Relaxed structures from a DFT study of As on Mo's site in MoS2 (P63/mmc)

They can include metastable forms and reference structures, such as a clean host or a free molecule. Learned potentials proposed many of the starting structures, and made any amorphous part.

A periodic cell (AsMo17S36, charge +1), relaxed in r2SCAN+rVV10:
54
Lattice="9.5196 0 0 4.7598 8.2442 0 0 0 12.4361" pbc="T T T"
S 4.758 0.919 1.529
S 7.988 6.446 1.524
S 11.087 6.399 1.52
S 1.662 0.831 1.551
S 7.863 0.865 1.57
S 3.2 3.676 1.556
S 6.377 3.654 1.577
S 9.476 3.775 1.556
S 4.776 6.442 1.565
Mo 3.217 1.849 3.111
Mo 6.276 1.8 3.129
As 9.754 1.962 3.112
Mo 4.785 4.595 3.108
Mo 11.14 4.607 3.107
Mo 7.94 4.674 3.112
Mo 6.434 7.284 3.106
Mo 9.534 7.337 3.108
Mo 12.621 7.282 3.082
S 7.865 0.877 4.634
S 4.763 6.447 4.637
S 1.664 0.82 4.668
S 4.744 0.912 4.696
S 3.196 3.684 4.661
S 6.378 3.665 4.653
S 9.486 3.773 4.667
S 7.99 6.444 4.694
S 11.104 6.411 4.686
S 3.183 1.836 7.777
S 6.354 1.832 7.775
S 9.527 1.836 7.776
S 4.769 4.583 7.777
S 7.943 4.584 7.775
S 11.112 4.582 7.774
S 6.354 7.331 7.777
S 9.527 7.334 7.778
S 12.703 7.335 7.774
Mo 1.599 0.925 9.325
Mo 4.774 0.927 9.328
Mo 7.946 0.925 9.326
Mo 3.185 3.673 9.326
Mo 6.361 3.672 9.325
Mo 9.532 3.674 9.328
Mo 4.773 6.423 9.328
Mo 7.946 6.422 9.327
Mo 11.121 6.422 9.325
S 3.178 1.837 10.879
S 6.358 1.837 10.879
S 9.526 1.836 10.877
S 4.767 4.586 10.876
S 7.938 4.585 10.876
S 11.115 4.587 10.876
S 6.355 7.335 10.878
S 9.528 7.331 10.876
S 12.697 7.335 10.878

A periodic cell (AsMo17S36, charge -1), relaxed in r2SCAN+rVV10:
54
Lattice="9.5196 0 0 4.7598 8.2442 0 0 0 12.4361" pbc="T T T"
S 4.765 0.914 1.519
S 7.975 6.439 1.539
S 11.104 6.422 1.526
S 1.658 0.834 1.558
S 7.903 0.897 1.601
S 3.17 3.665 1.561
S 6.365 3.672 1.575
S 9.487 3.772 1.56
S 4.773 6.421 1.576
Mo 3.227 1.818 3.107
Mo 6.291 1.809 3.106
As 9.745 1.962 3.117
Mo 4.759 4.576 3.108
Mo 11.118 4.632 3.108
Mo 7.929 4.659 3.109
Mo 6.41 7.282 3.108
Mo 9.533 7.338 3.108
Mo 12.649 7.292 3.107
S 7.905 0.896 4.612
S 6.365 3.67 4.639
S 4.773 6.42 4.64
S 1.663 0.833 4.66
S 4.766 0.913 4.696
S 3.17 3.664 4.655
S 9.488 3.771 4.661
S 7.975 6.439 4.678
S 11.106 6.422 4.689
S 3.182 1.836 7.771
S 6.356 1.834 7.769
S 9.527 1.837 7.772
S 4.768 4.585 7.772
S 7.942 4.584 7.772
S 11.114 4.584 7.771
S 6.354 7.332 7.773
S 9.53 7.335 7.772
S 12.701 7.335 7.769
Mo 1.599 0.924 9.326
Mo 4.773 0.926 9.326
Mo 7.945 0.924 9.326
Mo 3.185 3.672 9.326
Mo 6.359 3.671 9.326
Mo 9.532 3.673 9.327
Mo 4.771 6.422 9.326
Mo 7.946 6.422 9.326
Mo 11.12 6.421 9.326
S 3.18 1.836 10.882
S 6.356 1.835 10.884
S 9.527 1.837 10.88
S 4.768 4.585 10.88
S 7.94 4.585 10.88
S 11.114 4.585 10.881
S 6.355 7.334 10.881
S 9.53 7.334 10.881
S 12.7 7.336 10.883

A periodic cell (AsMo17S36, charge -1, atomic moments summing to 1.6 μB), relaxed in r2SCAN+rVV10:
54
Lattice="9.5196 0 0 4.7598 8.2442 0 0 0 12.4361" pbc="T T T"
S 1.669 0.84 1.527
S 4.76 0.914 1.524
S 7.863 0.872 1.543
S 9.497 3.775 1.532
S 7.975 6.439 1.54
S 11.1 6.416 1.527
S 3.187 3.674 1.558
S 6.373 3.666 1.572
S 4.773 6.435 1.575
Mo 3.223 1.838 3.108
Mo 6.283 1.812 3.107
As 9.7 1.933 3.115
Mo 4.772 4.586 3.108
Mo 11.133 4.618 3.108
Mo 7.945 4.653 3.107
Mo 6.417 7.299 3.108
Mo 9.537 7.34 3.108
Mo 12.64 7.284 3.107
S 6.373 3.666 4.642
S 4.772 6.435 4.641
S 1.673 0.838 4.691
S 4.761 0.913 4.691
S 7.863 0.872 4.672
S 3.187 3.674 4.658
S 9.497 3.774 4.688
S 7.976 6.437 4.675
S 11.102 6.416 4.689
S 3.183 1.837 7.773
S 6.357 1.835 7.77
S 9.528 1.838 7.772
S 4.77 4.587 7.771
S 7.942 4.585 7.772
S 11.115 4.585 7.772
S 6.354 7.333 7.773
S 9.529 7.335 7.773
S 12.702 7.336 7.77
Mo 1.6 0.926 9.326
Mo 4.774 0.927 9.328
Mo 7.946 0.925 9.327
Mo 3.187 3.674 9.326
Mo 6.359 3.672 9.326
Mo 9.533 3.673 9.327
Mo 4.772 6.422 9.328
Mo 7.946 6.421 9.327
Mo 11.121 6.422 9.325
S 3.181 1.837 10.882
S 6.358 1.836 10.884
S 9.528 1.837 10.881
S 4.77 4.585 10.882
S 7.941 4.584 10.88
S 11.116 4.586 10.88
S 6.355 7.335 10.881
S 9.53 7.333 10.88
S 12.701 7.336 10.883

A periodic cell (AsMo17S36, charge -3), relaxed in r2SCAN+rVV10:
54
Lattice="9.5196 0 0 4.7598 8.2442 0 0 0 12.4361" pbc="T T T"
S 1.67 0.879 1.534
S 4.783 0.917 1.51
S 7.848 0.865 1.494
S 9.532 3.758 1.54
S 11.116 6.442 1.522
S 3.172 3.667 1.566
S 6.368 3.678 1.566
S 4.782 6.423 1.572
S 7.964 6.434 1.557
Mo 3.25 1.813 3.106
Mo 6.291 1.83 3.104
As 9.476 1.797 3.133
Mo 4.765 4.58 3.107
Mo 7.945 4.63 3.105
Mo 11.123 4.652 3.105
Mo 6.393 7.31 3.108
Mo 9.544 7.348 3.107
Mo 12.667 7.283 3.11
S 3.173 3.666 4.646
S 6.37 3.678 4.642
S 4.781 6.42 4.647
S 1.676 0.878 4.684
S 4.787 0.915 4.701
S 7.845 0.863 4.727
S 9.531 3.755 4.678
S 7.965 6.432 4.658
S 11.116 6.435 4.693
S 3.188 1.838 7.77
S 6.361 1.837 7.764
S 9.529 1.843 7.766
S 4.775 4.593 7.762
S 7.947 4.587 7.772
S 11.117 4.586 7.77
S 6.354 7.332 7.769
S 9.535 7.341 7.769
S 12.708 7.344 7.764
Mo 1.599 0.928 9.323
Mo 4.781 0.932 9.331
Mo 7.951 0.927 9.326
Mo 3.193 3.675 9.326
Mo 6.362 3.667 9.321
Mo 9.536 3.672 9.331
Mo 4.771 6.426 9.331
Mo 7.952 6.428 9.326
Mo 11.13 6.427 9.322
S 3.183 1.838 10.886
S 6.367 1.837 10.89
S 9.533 1.836 10.888
S 4.78 4.586 10.891
S 7.939 4.586 10.882
S 11.12 4.59 10.881
S 6.357 7.338 10.882
S 9.537 7.337 10.885
S 12.706 7.339 10.888

A periodic cell (AsMo17S36, charge -2, atomic moments summing to 0.7 μB), relaxed in r2SCAN+rVV10:
54
Lattice="9.5196 0 0 4.7598 8.2442 0 0 0 12.4361" pbc="T T T"
S 4.78 0.915 1.514
S 7.874 0.879 1.541
S 11.112 6.436 1.522
S 1.662 0.876 1.555
S 3.169 3.664 1.566
S 6.365 3.68 1.567
S 9.525 3.755 1.557
S 4.781 6.418 1.57
S 7.967 6.434 1.551
Mo 3.244 1.811 3.107
Mo 6.292 1.829 3.105
As 9.514 1.83 3.119
Mo 4.76 4.577 3.107
Mo 7.94 4.639 3.106
Mo 11.12 4.649 3.107
Mo 6.398 7.301 3.107
Mo 9.542 7.345 3.107
Mo 12.665 7.282 3.108
S 3.169 3.664 4.648
S 6.366 3.679 4.644
S 4.781 6.416 4.646
S 1.667 0.873 4.662
S 4.782 0.914 4.7
S 7.874 0.878 4.674
S 9.525 3.753 4.66
S 7.967 6.434 4.663
S 11.113 6.434 4.693
S 3.187 1.838 7.77
S 6.36 1.837 7.769
S 9.532 1.841 7.77
S 4.772 4.588 7.769
S 7.946 4.587 7.772
S 11.117 4.587 7.77
S 6.357 7.334 7.771
S 9.533 7.337 7.771
S 12.706 7.338 7.768
Mo 1.603 0.927 9.325
Mo 4.778 0.928 9.328
Mo 7.951 0.927 9.327
Mo 3.19 3.675 9.327
Mo 6.362 3.673 9.325
Mo 9.536 3.676 9.329
Mo 4.775 6.423 9.329
Mo 7.95 6.424 9.327
Mo 11.125 6.424 9.326
S 3.184 1.838 10.885
S 6.362 1.838 10.886
S 9.533 1.839 10.884
S 4.773 4.586 10.885
S 7.943 4.586 10.882
S 11.119 4.588 10.883
S 6.358 7.337 10.883
S 9.534 7.335 10.884
S 12.705 7.338 10.885

A periodic cell (AsMo17S36, atomic moments summing to 0.9 μB), relaxed in r2SCAN+rVV10:
54
Lattice="9.5196 0 0 4.7598 8.2442 0 0 0 12.4361" pbc="T T T"
S 4.756 0.913 1.518
S 7.971 6.429 1.531
S 11.087 6.415 1.512
S 1.641 0.857 1.568
S 7.873 0.876 1.572
S 3.176 3.67 1.555
S 6.356 3.672 1.562
S 9.501 3.736 1.572
S 4.768 6.433 1.566
Mo 3.223 1.832 3.102
Mo 6.272 1.819 3.102
As 9.555 1.86 3.117
Mo 4.76 4.586 3.101
Mo 7.933 4.643 3.102
Mo 11.122 4.628 3.102
Mo 6.417 7.293 3.1
Mo 9.53 7.334 3.101
Mo 12.624 7.272 3.099
S 1.646 0.852 4.64
S 7.87 0.873 4.635
S 3.176 3.67 4.648
S 6.356 3.672 4.64
S 9.502 3.739 4.639
S 4.768 6.433 4.635
S 4.756 0.911 4.686
S 7.971 6.429 4.672
S 11.089 6.415 4.69
S 3.172 1.83 7.773
S 6.345 1.829 7.772
S 9.518 1.831 7.773
S 4.759 4.579 7.774
S 7.933 4.578 7.773
S 11.104 4.578 7.772
S 6.345 7.327 7.774
S 9.519 7.328 7.774
S 12.692 7.328 7.772
Mo 1.59 0.919 9.326
Mo 4.764 0.92 9.327
Mo 7.936 0.919 9.326
Mo 3.176 3.667 9.327
Mo 6.351 3.667 9.326
Mo 9.523 3.667 9.326
Mo 4.763 6.417 9.327
Mo 7.936 6.416 9.327
Mo 11.11 6.416 9.326
S 3.17 1.831 10.881
S 6.346 1.83 10.881
S 9.518 1.831 10.879
S 4.758 4.58 10.879
S 7.932 4.579 10.879
S 11.104 4.58 10.88
S 6.345 7.329 10.881
S 9.519 7.328 10.88
S 12.69 7.33 10.881

A periodic cell (AsMo17S36, charge +1), relaxed in r2SCAN+rVV10:
54
Lattice="9.5196 0 0 4.7598 8.2442 0 0 0 12.4361" pbc="T T T"
S 4.798 0.898 1.53
S 8.024 6.418 1.533
S 11.131 6.391 1.51
S 1.685 0.829 1.569
S 7.908 0.849 1.571
S 6.408 3.641 1.574
S 3.239 3.651 1.561
S 9.545 3.73 1.566
S 4.815 6.417 1.565
Mo 3.264 1.827 3.115
Mo 6.311 1.796 3.123
As 9.619 1.857 3.101
Mo 4.821 4.574 3.109
Mo 7.987 4.628 3.105
Mo 11.182 4.604 3.106
Mo 12.664 7.243 3.094
Mo 6.47 7.273 3.107
Mo 9.582 7.316 3.108
S 7.91 0.844 4.644
S 9.545 3.725 4.646
S 4.812 6.419 4.644
S 1.688 0.823 4.653
S 4.795 0.889 4.697
S 6.417 3.649 4.652
S 3.234 3.66 4.658
S 8.024 6.411 4.679
S 11.139 6.391 4.698
S 3.173 1.818 7.773
S 6.343 1.815 7.772
S 9.515 1.818 7.772
S 4.759 4.564 7.772
S 7.932 4.565 7.772
S 11.1 4.563 7.771
S 6.345 7.316 7.769
S 9.516 7.315 7.775
S 12.69 7.317 7.77
Mo 1.588 0.907 9.321
Mo 4.762 0.908 9.325
Mo 7.935 0.907 9.323
Mo 3.175 3.655 9.322
Mo 6.349 3.655 9.322
Mo 9.521 3.656 9.324
Mo 4.763 6.406 9.321
Mo 7.934 6.403 9.322
Mo 11.11 6.403 9.321
S 3.166 1.819 10.875
S 6.346 1.818 10.876
S 9.516 1.818 10.873
S 4.756 4.571 10.871
S 7.927 4.568 10.874
S 11.104 4.568 10.872
S 6.343 7.318 10.873
S 9.516 7.313 10.872
S 12.688 7.316 10.873

A periodic cell (AsMo17S36, atomic moments summing to 0.9 μB), relaxed in r2SCAN+rVV10:
54
Lattice="9.5196 0 0 4.7598 8.2442 0 0 0 12.4361" pbc="T T T"
S 4.756 0.915 1.523
S 7.982 6.442 1.532
S 11.096 6.411 1.524
S 1.66 0.831 1.553
S 7.879 0.881 1.583
S 3.187 3.674 1.556
S 6.374 3.664 1.575
S 9.482 3.772 1.556
S 4.772 6.434 1.574
Mo 3.222 1.837 3.108
Mo 6.281 1.801 3.11
As 9.755 1.967 3.112
Mo 4.774 4.586 3.108
Mo 11.132 4.617 3.109
Mo 7.938 4.666 3.109
Mo 6.424 7.287 3.108
Mo 9.534 7.338 3.108
Mo 12.63 7.287 3.103
S 7.881 0.884 4.628
S 6.373 3.665 4.643
S 4.77 6.435 4.639
S 1.663 0.827 4.665
S 4.755 0.912 4.694
S 3.187 3.675 4.66
S 9.484 3.772 4.665
S 7.982 6.442 4.685
S 11.101 6.413 4.69
S 3.182 1.836 7.773
S 6.355 1.834 7.771
S 9.527 1.836 7.774
S 4.768 4.585 7.774
S 7.942 4.584 7.773
S 11.114 4.583 7.773
S 6.354 7.333 7.774
S 9.528 7.334 7.774
S 12.701 7.335 7.771
Mo 1.599 0.925 9.327
Mo 4.773 0.926 9.327
Mo 7.945 0.924 9.327
Mo 3.186 3.673 9.326
Mo 6.36 3.671 9.326
Mo 9.532 3.673 9.326
Mo 4.772 6.423 9.327
Mo 7.946 6.421 9.326
Mo 11.12 6.422 9.326
S 3.18 1.837 10.881
S 6.356 1.835 10.882
S 9.527 1.837 10.88
S 4.768 4.585 10.879
S 7.94 4.584 10.879
S 11.114 4.585 10.88
S 6.354 7.335 10.88
S 9.529 7.333 10.879
S 12.699 7.335 10.882

A periodic cell (AsMo17S36, charge -2, atomic moments summing to 0.7 μB), relaxed in r2SCAN+rVV10:
54
Lattice="9.5196 0 0 4.7598 8.2442 0 0 0 12.4361" pbc="T T T"
S 1.673 0.84 1.528
S 4.77 0.914 1.518
S 9.5 3.781 1.532
S 7.968 6.436 1.545
S 11.107 6.428 1.528
S 7.884 0.886 1.561
S 3.168 3.664 1.563
S 6.363 3.67 1.573
S 4.772 6.421 1.576
Mo 3.23 1.814 3.107
Mo 6.292 1.817 3.106
As 9.718 1.948 3.113
Mo 4.759 4.576 3.108
Mo 7.931 4.648 3.107
Mo 11.115 4.635 3.108
Mo 6.402 7.288 3.108
Mo 9.535 7.341 3.108
Mo 12.656 7.29 3.109
S 6.364 3.67 4.64
S 4.771 6.42 4.642
S 1.677 0.839 4.688
S 4.772 0.913 4.696
S 7.886 0.884 4.654
S 3.169 3.663 4.652
S 9.499 3.779 4.687
S 7.969 6.434 4.671
S 11.108 6.426 4.689
S 3.183 1.837 7.771
S 6.357 1.834 7.768
S 9.528 1.838 7.77
S 4.769 4.587 7.769
S 7.942 4.584 7.771
S 11.114 4.585 7.771
S 6.353 7.332 7.771
S 9.529 7.336 7.77
S 12.702 7.338 7.766
Mo 1.599 0.925 9.325
Mo 4.775 0.926 9.328
Mo 7.947 0.925 9.327
Mo 3.187 3.673 9.326
Mo 6.358 3.669 9.325
Mo 9.532 3.673 9.328
Mo 4.77 6.422 9.328
Mo 7.946 6.422 9.327
Mo 11.121 6.423 9.325
S 3.181 1.836 10.884
S 6.359 1.834 10.887
S 9.529 1.836 10.884
S 4.77 4.584 10.884
S 7.939 4.584 10.881
S 11.116 4.586 10.882
S 6.354 7.335 10.882
S 9.53 7.333 10.883
S 12.701 7.337 10.886

A periodic cell (AsMo37S76, charge +1), relaxed in r2SCAN+rVV10:
114
Lattice="-11.1062 -8.2442 0 1.5866 -13.7404 0 -3.1732 -5.4962 12.4361" pbc="T T T"
S -6.345 -18.324 1.55
S -1.648 -15.61 1.537
S -7.935 -15.547 1.546
S -3.229 -12.851 1.54
S -9.523 -12.804 1.547
S -6.349 -12.838 1.546
S -7.87 -10.118 1.536
S -6.312 -7.341 1.547
S -0.012 -7.252 1.542
S -9.563 -18.213 1.567
S -4.781 -15.591 1.551
S -0.092 -12.879 1.585
S -4.734 -10.083 1.553
S -1.565 -10.098 1.582
S -11.117 -10.045 1.571
S -9.438 -7.416 1.562
S -3.16 -7.332 1.552
S -4.771 -4.6 1.551
S -1.596 -4.557 1.551
Mo -6.284 -20.15 3.109
As -9.288 -20.025 3.114
Mo -7.899 -17.359 3.11
Mo -4.767 -17.419 3.109
Mo -6.355 -14.655 3.108
Mo -3.207 -14.676 3.108
Mo -0.097 -14.706 3.099
Mo -9.523 -14.623 3.109
Mo -1.677 -11.964 3.116
Mo -11.11 -11.889 3.106
Mo -7.92 -11.924 3.107
Mo -4.778 -11.922 3.108
Mo -9.422 -9.224 3.104
Mo -6.317 -9.177 3.109
Mo -3.155 -9.163 3.112
Mo -0.005 -9.043 3.113
Mo -4.744 -6.429 3.11
Mo -1.596 -6.381 3.11
Mo -3.2 -3.676 3.108
S -0.093 -12.874 4.629
S -1.564 -10.097 4.646
S -11.119 -10.044 4.635
S -7.852 -21.162 4.656
S -6.345 -18.323 4.669
S -3.183 -18.339 4.667
S -9.558 -18.211 4.658
S -4.781 -15.59 4.666
S -1.642 -15.606 4.676
S -11.117 -15.493 4.679
S -7.933 -15.545 4.671
S -3.233 -12.854 4.679
S -9.523 -12.8 4.666
S -6.352 -12.837 4.67
S -7.873 -10.119 4.677
S -4.738 -10.083 4.666
S -6.314 -7.342 4.671
S -3.161 -7.33 4.67
S -1.595 -4.553 4.664
S -11.107 -22.901 7.771
S -9.52 -20.153 7.77
S -6.345 -20.152 7.771
S -11.105 -17.402 7.77
S -7.932 -17.404 7.772
S -4.758 -17.404 7.775
S -1.587 -17.404 7.776
S -12.693 -14.654 7.775
S -9.518 -14.655 7.773
S -6.344 -14.657 7.774
S -3.173 -14.656 7.776
S -11.106 -11.907 7.773
S -7.931 -11.908 7.773
S -4.759 -11.908 7.774
S -1.587 -11.909 7.771
S -9.518 -9.161 7.77
S -6.345 -9.159 7.773
S -3.171 -9.159 7.773
S -4.759 -6.411 7.775
Mo -9.519 -23.816 9.326
Mo -11.106 -21.068 9.325
Mo -7.933 -21.068 9.324
Mo -12.692 -18.32 9.326
Mo -9.519 -18.32 9.325
Mo -6.346 -18.32 9.326
Mo -3.173 -18.32 9.33
Mo -11.105 -15.571 9.326
Mo -7.932 -15.572 9.327
Mo -4.759 -15.573 9.329
Mo -1.586 -15.572 9.329
Mo -12.692 -12.823 9.328
Mo -9.519 -12.823 9.327
Mo -6.345 -12.824 9.328
Mo -3.173 -12.823 9.328
Mo -7.932 -10.076 9.326
Mo -4.759 -10.075 9.327
Mo -6.346 -7.328 9.327
Mo -3.172 -7.327 9.328
S -11.105 -22.899 10.881
S -7.932 -22.899 10.879
S -12.691 -20.152 10.88
S -9.519 -20.153 10.878
S -6.347 -20.153 10.879
S -11.105 -17.404 10.878
S -7.933 -17.405 10.88
S -4.76 -17.405 10.884
S -1.586 -17.404 10.884
S -12.69 -14.656 10.883
S -9.518 -14.655 10.88
S -6.345 -14.656 10.883
S -3.172 -14.655 10.884
S -11.105 -11.907 10.882
S -7.931 -11.907 10.881
S -4.759 -11.907 10.881
S -6.346 -9.16 10.88
S -3.172 -9.159 10.881
S -4.761 -6.413 10.884

A periodic cell (AsMo37S76, charge -1), relaxed in r2SCAN+rVV10:
114
Lattice="-11.1062 -8.2442 0 1.5866 -13.7404 0 -3.1732 -5.4962 12.4361" pbc="T T T"
S -1.638 -15.604 1.541
S -7.937 -15.537 1.542
S -3.22 -12.852 1.544
S -6.346 -12.839 1.546
S -7.882 -10.116 1.542
S -6.309 -7.348 1.544
S -0.012 -7.259 1.544
S -6.357 -18.327 1.558
S -9.552 -18.216 1.57
S -4.781 -15.592 1.552
S -0.062 -12.861 1.602
S -9.521 -12.802 1.553
S -11.117 -10.058 1.571
S -4.741 -10.089 1.554
S -1.574 -10.089 1.571
S -9.443 -7.407 1.572
S -3.159 -7.33 1.553
S -4.774 -4.598 1.553
S -1.6 -4.556 1.552
Mo -6.275 -20.166 3.109
As -9.32 -20.036 3.115
Mo -4.773 -17.418 3.109
Mo -7.912 -17.34 3.109
Mo -6.356 -14.655 3.109
Mo -3.206 -14.676 3.108
Mo -0.071 -14.699 3.108
Mo -9.524 -14.624 3.109
Mo -11.115 -11.892 3.109
Mo -7.91 -11.922 3.109
Mo -4.774 -11.927 3.109
Mo -1.657 -11.945 3.108
Mo -9.451 -9.232 3.109
Mo -6.319 -9.176 3.109
Mo -3.16 -9.166 3.109
Mo -0.028 -9.06 3.109
Mo -4.745 -6.43 3.109
Mo -1.59 -6.376 3.109
Mo -3.202 -3.672 3.109
S -7.855 -21.147 4.648
S -0.062 -12.861 4.614
S -11.117 -10.058 4.646
S -1.575 -10.09 4.646
S -6.356 -18.327 4.66
S -3.187 -18.339 4.665
S -9.552 -18.215 4.651
S -4.78 -15.592 4.665
S -1.637 -15.604 4.676
S -11.119 -15.504 4.675
S -7.937 -15.537 4.676
S -3.219 -12.852 4.673
S -9.521 -12.802 4.664
S -6.346 -12.838 4.672
S -7.881 -10.116 4.675
S -4.74 -10.09 4.664
S -6.308 -7.348 4.673
S -3.159 -7.33 4.664
S -1.601 -4.556 4.666
S -11.106 -22.9 7.768
S -9.519 -20.152 7.768
S -6.344 -20.152 7.769
S -11.105 -17.402 7.768
S -7.931 -17.403 7.768
S -4.757 -17.404 7.773
S -1.586 -17.404 7.774
S -12.693 -14.654 7.774
S -9.518 -14.654 7.771
S -6.344 -14.656 7.772
S -3.172 -14.656 7.772
S -11.106 -11.907 7.772
S -7.932 -11.908 7.772
S -4.759 -11.907 7.771
S -1.586 -11.908 7.766
S -9.518 -9.16 7.769
S -6.345 -9.159 7.77
S -3.172 -9.158 7.77
S -4.758 -6.411 7.774
Mo -9.52 -23.816 9.327
Mo -11.106 -21.069 9.324
Mo -7.932 -21.069 9.325
Mo -12.692 -18.321 9.324
Mo -9.519 -18.32 9.324
Mo -6.345 -18.321 9.326
Mo -3.173 -18.321 9.331
Mo -11.105 -15.572 9.327
Mo -7.932 -15.573 9.327
Mo -4.758 -15.573 9.329
Mo -1.586 -15.572 9.328
Mo -12.692 -12.824 9.33
Mo -9.519 -12.824 9.328
Mo -6.346 -12.824 9.328
Mo -3.172 -12.824 9.326
Mo -7.932 -10.076 9.326
Mo -4.76 -10.076 9.326
Mo -6.346 -7.328 9.328
Mo -3.173 -7.328 9.329
S -11.105 -22.898 10.883
S -7.932 -22.899 10.882
S -12.691 -20.151 10.881
S -9.518 -20.152 10.88
S -6.346 -20.151 10.883
S -11.105 -17.405 10.88
S -7.932 -17.404 10.881
S -4.759 -17.405 10.887
S -1.586 -17.403 10.886
S -12.691 -14.656 10.886
S -9.518 -14.656 10.884
S -6.345 -14.656 10.884
S -3.171 -14.654 10.885
S -11.105 -11.906 10.885
S -7.931 -11.907 10.884
S -4.759 -11.907 10.883
S -6.346 -9.16 10.883
S -3.172 -9.16 10.883
S -4.76 -6.411 10.888

A periodic cell (AsMo37S76, charge -2, atomic moments summing to 0.7 μB), relaxed in r2SCAN+rVV10:
114
Lattice="-11.1062 -8.2442 0 1.5866 -13.7404 0 -3.1732 -5.4962 12.4361" pbc="T T T"
S -1.628 -15.601 1.543
S -7.937 -15.528 1.542
S -6.349 -12.827 1.546
S -3.212 -12.847 1.543
S -7.9 -10.097 1.543
S -6.305 -7.351 1.543
S -0.004 -7.282 1.544
S -7.855 -21.113 1.557
S -6.363 -18.33 1.567
S -9.521 -18.233 1.557
S -4.78 -15.588 1.554
S -0.083 -12.874 1.554
S -9.522 -12.801 1.552
S -11.112 -10.065 1.564
S -4.743 -10.089 1.553
S -1.576 -10.083 1.565
S -3.156 -7.332 1.553
S -4.773 -4.598 1.553
S -1.597 -4.565 1.553
As -9.538 -20.162 3.118
Mo -6.271 -20.173 3.108
Mo -4.774 -17.417 3.108
Mo -7.915 -17.331 3.108
Mo -3.201 -14.672 3.108
Mo -0.054 -14.715 3.108
Mo -9.524 -14.625 3.108
Mo -6.357 -14.644 3.108
Mo -11.113 -11.896 3.108
Mo -7.917 -11.91 3.108
Mo -4.772 -11.924 3.108
Mo -1.663 -11.925 3.107
Mo -9.474 -9.216 3.108
Mo -6.323 -9.175 3.108
Mo -3.161 -9.165 3.108
Mo -0.024 -9.087 3.108
Mo -4.742 -6.432 3.108
Mo -1.582 -6.388 3.108
Mo -3.199 -3.674 3.108
S -6.362 -18.33 4.65
S -7.855 -21.113 4.661
S -3.186 -18.339 4.663
S -9.521 -18.233 4.662
S -4.78 -15.588 4.662
S -1.629 -15.602 4.673
S -11.11 -15.527 4.672
S -7.937 -15.528 4.675
S -0.084 -12.874 4.663
S -9.522 -12.801 4.664
S -6.349 -12.827 4.67
S -3.212 -12.847 4.673
S -11.112 -10.065 4.652
S -7.9 -10.097 4.673
S -4.743 -10.089 4.663
S -1.576 -10.083 4.651
S -6.305 -7.352 4.673
S -3.156 -7.333 4.663
S -1.597 -4.565 4.664
S -11.106 -22.9 7.769
S -9.519 -20.152 7.767
S -6.344 -20.151 7.768
S -11.105 -17.403 7.768
S -7.932 -17.404 7.767
S -4.758 -17.403 7.771
S -1.585 -17.404 7.772
S -12.693 -14.655 7.772
S -9.52 -14.655 7.77
S -6.344 -14.656 7.771
S -3.172 -14.656 7.771
S -11.106 -11.908 7.771
S -7.933 -11.908 7.771
S -4.759 -11.907 7.771
S -1.586 -11.908 7.768
S -9.519 -9.159 7.768
S -6.345 -9.159 7.769
S -3.173 -9.158 7.769
S -4.758 -6.411 7.772
Mo -9.519 -23.816 9.327
Mo -11.106 -21.069 9.325
Mo -7.932 -21.069 9.324
Mo -12.693 -18.321 9.325
Mo -9.519 -18.32 9.324
Mo -6.345 -18.32 9.327
Mo -3.173 -18.32 9.329
Mo -11.106 -15.573 9.327
Mo -7.933 -15.572 9.325
Mo -4.759 -15.572 9.328
Mo -1.586 -15.572 9.329
Mo -12.692 -12.824 9.33
Mo -9.52 -12.824 9.329
Mo -6.346 -12.825 9.327
Mo -3.172 -12.825 9.327
Mo -7.933 -10.076 9.326
Mo -4.759 -10.076 9.327
Mo -6.346 -7.328 9.327
Mo -3.173 -7.328 9.328
S -11.105 -22.899 10.884
S -7.932 -22.899 10.883
S -12.691 -20.152 10.883
S -9.518 -20.152 10.881
S -6.346 -20.151 10.883
S -11.106 -17.405 10.881
S -7.933 -17.404 10.882
S -4.759 -17.404 10.886
S -1.585 -17.403 10.887
S -12.692 -14.656 10.886
S -9.519 -14.657 10.884
S -6.346 -14.656 10.884
S -3.171 -14.655 10.886
S -11.105 -11.907 10.886
S -7.932 -11.907 10.883
S -4.759 -11.908 10.883
S -6.346 -9.16 10.883
S -3.172 -9.16 10.884
S -4.759 -6.411 10.886
